Relaxed structures: FeGe

Biaxial strain was applied to FeGe in the (10-10) plane. Positive strain is tensile. The atoms and the rest of the lattice relaxed, so that the only stress is the imposed one.

FeGe (P6/mmm), spin-polarized, relaxed in HISS:
{"group": "P6/mmm", "cell": {"a": 5.085, "c": 4.21}, "sites": [["Fe", "3f", 0, 0.5, 0], ["Ge", "1a", 0, 0, 0], ["Ge", "2d", "1/3", "2/3", 0.5]]}

FeGe (P6/mmm), -3% biaxial strain in the (10-10) plane, spin-polarized, relaxed in r2SCAN:
{"group": "Cmmm", "cell": {"a": 4.837, "b": 8.781, "c": 3.987}, "sites": [["Fe", "2b", 0, 0.5, 0], ["Fe", "4e", 0.25, 0.25, 0], ["Ge", "2a", 0, 0, 0], ["Ge", "4j", 0, 0.3357, 0.5]]}

FeGe (P6/mmm), -3% biaxial strain in the (10-10) plane, spin-polarized, relaxed in PBEsol:
{"group": "Cmmm", "cell": {"a": 4.751, "b": 8.726, "c": 3.86}, "sites": [["Fe", "2b", 0, 0.5, 0], ["Fe", "4e", 0.25, 0.25, 0], ["Ge", "2a", 0, 0, 0], ["Ge", "4j", 0, 0.3374, 0.5]]}

FeGe (P6/mmm), -3% biaxial strain in the (10-10) plane, spin-polarized, relaxed in HISS (doubtful):
{"group": "Cmmm", "cell": {"a": 4.933, "b": 8.924, "c": 4.083}, "sites": [["Fe", "2b", 0, 0.5, 0], ["Fe", "4e", 0.25, 0.25, 0], ["Ge", "2a", 0, 0, 0], ["Ge", "4j", 0, 0.3352, 0.5]]}

FeGe (P6/mmm), -1.5% biaxial strain in the (10-10) plane, spin-polarized, relaxed in r2SCAN:
{"group": "Cmmm", "cell": {"a": 4.911, "b": 8.703, "c": 4.048}, "sites": [["Fe", "2b", 0, 0.5, 0], ["Fe", "4e", 0.25, 0.25, 0], ["Ge", "2a", 0, 0, 0], ["Ge", "4j", 0, 0.3345, 0.5]]}

FeGe (P6/mmm), -1.5% biaxial strain in the (10-10) plane, spin-polarized, relaxed in PBEsol:
{"group": "Cmmm", "cell": {"a": 4.824, "b": 8.595, "c": 3.92}, "sites": [["Fe", "2b", 0, 0.5, 0], ["Fe", "4e", 0.25, 0.25, 0], ["Ge", "2a", 0, 0, 0], ["Ge", "4j", 0, 0.3352, 0.5]]}

FeGe (P6/mmm), -1.5% biaxial strain in the (10-10) plane, spin-polarized, relaxed in HISS (doubtful):
{"group": "Cmmm", "cell": {"a": 5.009, "b": 8.865, "c": 4.146}, "sites": [["Fe", "2b", 0, 0.5, 0], ["Fe", "4e", 0.25, 0.25, 0], ["Ge", "2a", 0, 0, 0], ["Ge", "4j", 0, 0.3342, 0.5]]}

FeGe (P6/mmm), +1.5% biaxial strain in the (10-10) plane, spin-polarized, relaxed in r2SCAN:
{"group": "Cmmm", "cell": {"a": 5.061, "b": 8.577, "c": 4.172}, "sites": [["Fe", "2b", 0, 0.5, 0], ["Fe", "4e", 0.25, 0.25, 0], ["Ge", "2a", 0, 0, 0], ["Ge", "4j", 0, 0.3323, 0.5]]}

FeGe (P6/mmm), +1.5% biaxial strain in the (10-10) plane, spin-polarized, relaxed in PBEsol:
{"group": "Cmmm", "cell": {"a": 4.971, "b": 8.39, "c": 4.039}, "sites": [["Fe", "2b", 0, 0.5, 0], ["Fe", "4e", 0.25, 0.25, 0], ["Ge", "2a", 0, 0, 0], ["Ge", "4j", 0, 0.3319, 0.5]]}

FeGe (P6/mmm), +1.5% biaxial strain in the (10-10) plane, spin-polarized, relaxed in HISS:
{"group": "Cmmm", "cell": {"a": 5.162, "b": 8.756, "c": 4.273}, "sites": [["Fe", "2b", 0, 0.5, 0], ["Fe", "4e", 0.25, 0.25, 0], ["Ge", "2a", 0, 0, 0], ["Ge", "4j", 0, 0.3328, 0.5]]}

FeGe (P6/mmm), +3% biaxial strain in the (10-10) plane, spin-polarized, relaxed in r2SCAN:
{"group": "Cmmm", "cell": {"a": 5.136, "b": 8.519, "c": 4.233}, "sites": [["Fe", "2b", 0, 0.5, 0], ["Fe", "4e", 0.25, 0.25, 0], ["Ge", "2a", 0, 0, 0], ["Ge", "4j", 0, 0.3313, 0.5]]}

FeGe (P6/mmm), +3% biaxial strain in the (10-10) plane, spin-polarized, relaxed in PBEsol:
{"group": "Cmmm", "cell": {"a": 5.045, "b": 8.303, "c": 4.099}, "sites": [["Fe", "2b", 0, 0.5, 0], ["Fe", "4e", 0.25, 0.25, 0], ["Ge", "2a", 0, 0, 0], ["Ge", "4j", 0, 0.3307, 0.5]]}

FeGe (P6/mmm), +3% biaxial strain in the (10-10) plane, spin-polarized, relaxed in HISS:
{"group": "Cmmm", "cell": {"a": 5.238, "b": 8.707, "c": 4.336}, "sites": [["Fe", "2b", 0, 0.5, 0], ["Fe", "4e", 0.25, 0.25, 0], ["Ge", "2a", 0, 0, 0], ["Ge", "4j", 0, 0.3324, 0.5]]}

FeGe (P6/mmm), +3% biaxial strain in the (10-10) plane, spin-polarized, relaxed in HSE06:
{"group": "Cmmm", "cell": {"a": 5.224, "b": 8.678, "c": 4.33}, "sites": [["Fe", "2b", 0, 0.5, 0], ["Fe", "4e", 0.25, 0.25, 0], ["Ge", "2a", 0, 0, 0], ["Ge", "4j", 0, 0.3318, 0.5]]}

FeGe (P6/mmm), +3% biaxial strain in the (10-10) plane, other dimensions held, spin-polarized, relaxed in r2SCAN:
{"group": "Cmmm", "cell": {"a": 5.136, "b": 8.636, "c": 4.233}, "sites": [["Fe", "2b", 0, 0.5, 0], ["Fe", "4e", 0.25, 0.25, 0], ["Ge", "2a", 0, 0, 0], ["Ge", "4j", 0, 0.332, 0.5]]}

FeGe (P6/mmm), +3% biaxial strain in the (10-10) plane, other dimensions held, spin-polarized, relaxed in PBEsol:
{"group": "Cmmm", "cell": {"a": 5.045, "b": 8.483, "c": 4.099}, "sites": [["Fe", "2b", 0, 0.5, 0], ["Fe", "4e", 0.25, 0.25, 0], ["Ge", "2a", 0, 0, 0], ["Ge", "4j", 0, 0.332, 0.5]]}

FeGe (P6/mmm), +3% biaxial strain in the (10-10) plane, other dimensions held, spin-polarized, relaxed in HISS:
{"group": "Cmmm", "cell": {"a": 5.238, "b": 8.808, "c": 4.336}, "sites": [["Fe", "2b", 0, 0.5, 0], ["Fe", "4e", 0.25, 0.25, 0], ["Ge", "2a", 0, 0, 0], ["Ge", "4j", 0, 0.3329, 0.5]]}
